Relaxed structures: HfO2

The crystal structure of HfO2 was changed from rutile to P3121, P3221, P6222 or P41212. The composition was held, and the atoms and the lattice relaxed within each structure's symmetry.

HfO2 (P3121), relaxed in r2SCAN (VASP):
{"group": "P3_121", "cell": {"a": 6.127, "c": 6.73}, "sites": [["Hf", "3a", 0, 0.4952, "2/3"], ["O", "6c", 0.2058, 0.7772, 0.4937]]}

HfO2 (P3121), relaxed in PBE (CP2K):
{"group": "P3_121", "cell": {"a": 6.139, "c": 6.747}, "sites": [["Hf", "3a", 0, 0.497, "2/3"], ["O", "6c", 0.2097, 0.78, 0.4963]]}

HfO2 (P3221), relaxed in r2SCAN (VASP):
{"group": "P3_221", "cell": {"a": 6.127, "c": 6.729}, "sites": [["Hf", "3a", 0, 0.4952, "1/3"], ["O", "6c", 0.2058, 0.7772, 0.5063]]}

HfO2 (P3221), relaxed in PBEsol (VASP):
{"group": "P3_221", "cell": {"a": 6.125, "c": 6.722}, "sites": [["Hf", "3a", 0, 0.4947, "1/3"], ["O", "6c", 0.2049, 0.7764, 0.5069]]}

HfO2 (P3221), relaxed in PBE (CP2K):
{"group": "P3_221", "cell": {"a": 6.139, "c": 6.747}, "sites": [["Hf", "3a", 0, 0.497, "1/3"], ["O", "6c", 0.2097, 0.78, 0.5037]]}

HfO2 (P6222), relaxed in r2SCAN (VASP):
{"group": "P6_222", "cell": {"a": 6.13, "c": 6.734}, "sites": [["Hf", "3c", 0, 0.5, "2/3"], ["O", "6j", 0.2144, 0.4287, 0.5]]}

HfO2 (P6222), relaxed in PBEsol (VASP):
{"group": "P6_222", "cell": {"a": 6.128, "c": 6.728}, "sites": [["Hf", "3c", 0, 0.5, "2/3"], ["O", "6j", 0.2143, 0.4286, 0.5]]}

HfO2 (P6222), relaxed in PBE (CP2K):
{"group": "P6_222", "cell": {"a": 6.139, "c": 6.748}, "sites": [["Hf", "3c", 0, 0.5, "2/3"], ["O", "6j", 0.2149, 0.4298, 0.5]]}

HfO2 (I41/amd), relaxed in r2SCAN (VASP):
{"group": "I4_1/amd", "origin": 2, "cell": {"a": 6.323, "c": 8.935}, "sites": [["Hf", "4a", 0, 0.25, 0.875], ["O", "8c", 0, 0, 0]]}

HfO2 (started in I41/amd), relaxed in PBEsol (VASP):
{"group": "Fd-3m", "origin": 2, "cell": {"a": 8.935}, "sites": [["Hf", "8a", 0.125, 0.125, 0.125], ["O", "16c", 0, 0, 0]]}

HfO2 (I41/amd), relaxed in PBE (CP2K):
{"group": "I4_1/amd", "origin": 2, "cell": {"a": 6.328, "c": 8.947}, "sites": [["Hf", "4a", 0, 0.25, 0.875], ["O", "8c", 0, 0, 0]]}
